Crystal record: AgFeTi3O8 (Cm)

The starting structure is that of NaAlTi3O8 (Cm), with Al replaced by Fe, and Na replaced by Ag.

Method
VASP relaxed the atoms and the lattice in PBE+U, with PBE PAW potentials (O, Ti_pv, Fe_pv, Ag), a 520 eV cutoff, Gaussian smearing of 0.05 eV, U = 5.3 eV on Fe d and 4×4×4 k-points along the computed cell's own vectors. r2SCAN was run once at that geometry, with no U, from the same starting spins. The spins are collinear and spin–orbit coupling is left out, so no moment has an orbital part. An atom's moment is the part within a sphere round it, so the atoms' moments needn't add up to the cell's. In a test, such moments on V to Ni lay typically 0.2 to 0.4 μB from measured ordered moments. In a test, a search of spin orders like the one below ended with antiparallel spins for three in four known antiferromagnets, and with parallel ones for seven in eight ferromagnets.

Computing times, on virtual CPUs of a shared Intel Xeon server
Method | k-points | Work | Runs | Total CPU time
PBE+U (VASP) | 4×4×4 | 1 cell of 26 atoms, relaxed | 8 | 11 h
r2SCAN (VASP) | 4×4×4 | 1 cell of 26 atoms, fixed geometry | 1 | 2.2 h
A total includes any relaxation, mostly from another method's geometry, and further runs for band edges, spin states, other properties or references, whose cells and meshes can differ.

The PBE+U formation energy is against the pure elements, each relaxed by the same method but with no U on Fe. It includes the fitted corrections of Wang et al. (2021) that the Materials Project uses: −0.687 eV for each O and −2.256 eV for each Fe. In a test on known compounds, such values lay typically 0.05 eV per atom from measured enthalpies, and over 0.18 in one case of ten. It doesn't show whether the crystal is stable against other compounds.

Structure
The crystal is monoclinic (Cm). Its 26-atom cell in extended XYZ format, in Å:
26
Lattice="6.2198 -1.9098 0.0491 0 7.639 0 -2.0207 3.8195 6.3223" pbc="T T T"
O -0.068 1.91 2.327
O 4.213 7.639 4.002
O -0.482 5.729 6.292
O 2.608 7.639 6.277
O 1.953 1.91 4.161
O 2.271 7.639 2.255
O 3.955 1.91 1.831
O 0.305 7.639 4.456
O -0.068 5.729 2.327
O 4.213 3.82 4.002
O -0.482 9.549 6.292
O 2.608 3.82 6.277
O 1.953 5.729 4.161
O 2.271 3.82 2.255
O 3.955 5.729 1.831
O 0.305 3.82 4.456
Ti -0.184 9.549 4.486
Ti 4.361 0 1.915
Ti 2.306 7.639 4.484
Ti -0.184 5.729 4.486
Ti 4.361 3.82 1.915
Ti 2.306 3.82 4.484
Fe 1.9 1.91 1.902
Fe 1.9 5.729 1.902
Ag 0.036 7.639 0.162
Ag 0.036 3.82 0.162

Spin moments in μB, in the same order of atoms:
PBE+U: 0.06 0.00 0.08 0.00 0.04 0.00 0.08 0.00 −0.06 0.00 −0.08 0.00 −0.04 0.00 −0.08 0.00 −0.03 0.03 0.00 0.03 −0.03 0.00 4.26 −4.26 0.00 0.00
r2SCAN: 0.08 0.00 0.12 0.00 0.05 0.00 0.09 0.00 −0.08 0.00 −0.12 0.00 −0.05 0.00 −0.09 0.00 −0.04 0.03 0.00 0.04 −0.03 0.00 4.05 −4.05 0.00 0.00

Results
Net spin moment of the 26-atom cell: PBE+U gives 0.00 μB, r2SCAN gives 0.00 μB
Formation energy: PBE+U gives −2.770 eV/atom
Volume: PBE+U gives 11.58 Å³ per atom

In PBE+U the state given has antiparallel spins that cancel, and a gap at the computed k-points. Its spins started with sizes of 5 μB on Fe. The cell was doubled to hold this order. The crystal was first relaxed from a start with parallel spins, and two other patterns of signs were then tried at that geometry. The lower lay 78 meV per atom of Fe below the first state, so it was relaxed in its turn and is the one given. The first had parallel spins, with a net moment of 10.00 μB for this cell. An order that wasn't tried may lie lower. The relaxation kept the symmetry of the atoms and their starting spins. Any distortions of under 0.02 Å were then averaged out.